La6SnPb2 (Amm2)

This crystal was modelled from La6GeSb2 (Amm2) by replacing Sb by Pb, then replacing Ge by Sn.

How was it computed?
Structure relaxed by r2SCAN in our DFT code. Also run on that structure: vdW-DF3-opt2 (Quantum ESPRESSO). Relaxed separately: the hybrid HSE06 (our DFT code) and PBEsol (our DFT code).

Computing times, on virtual CPUs of a shared AMD EPYC server
Method | k-points | One run
r2SCAN (our DFT code) | 7×4×4 | 2.9 min on 1 CPU
r2SCAN (VASP) | 7×4×4 | not given
PBEsol (our DFT code) | 7×4×4 | 83 s on 1 CPU
vdW-DF3-opt2 (Quantum ESPRESSO) | 7×4×4 | not given
LAK (VASP) | 7×4×4 | not given
HSE06 (our DFT code) | 7×4×4 | 98 s on 6 CPUs
One run is the wall time to compute the 9-atom cell from scratch, at fixed geometry with those k-points, plus any analysis of its bands, orbitals and charges, which differs between methods.

A machine-learned potential finds that this structure, once disturbed, distorts and gains at least 8 meV per atom. HSE06 tends to make a metal's bands too wide and its moments too large, so a GGA is often nearer to measurement. vdW-DF3-opt2 is a nonlocal van der Waals functional of the third generation, whose exchange and kernel were fitted together to molecular dimers. The density of states is a broadened average over interpolated bands, and can be 20% or more from the value at the Fermi level itself.

Where are the atoms?
Orthorhombic, Amm2 (No. 38), with a = 4.720 Å, b = 14.906 Å, c = 8.772 Å
Sn 2a (0, 0, 0.489)
Pb 4e (1/2, 0.3132, 0.444)
La 2a (0, 0, 0.995), 2b (1/2, 0, 0.743), 4d (0, 0.2961, 0.158), 4e (1/2, 0.1040, 0.299)

What is known of its stability?
The machine-learned potential SevenNet-l3i5 relaxes the crystal into a higher symmetry, or very nearly so.

What does the calculation predict?
Formation energy (eV/atom): r2SCAN gives −0.659, HSE06 gives −0.648, PBEsol gives −0.536
Volume per atom (Å³): r2SCAN gives 34.28, HSE06 gives 34.20, PBEsol gives 32.53
Density of states at E_F (states/eV per atom): r2SCAN gives 0.90, HSE06 gives 0.79, PBEsol gives 1.03, vdW-DF3-opt2 gives 1.09

It has no band gap in r2SCAN, and the states at the Fermi level are mainly La d. It has none in HSE06 either. LDA in the program GPAW has no result, as it didn't converge within the allowed steps.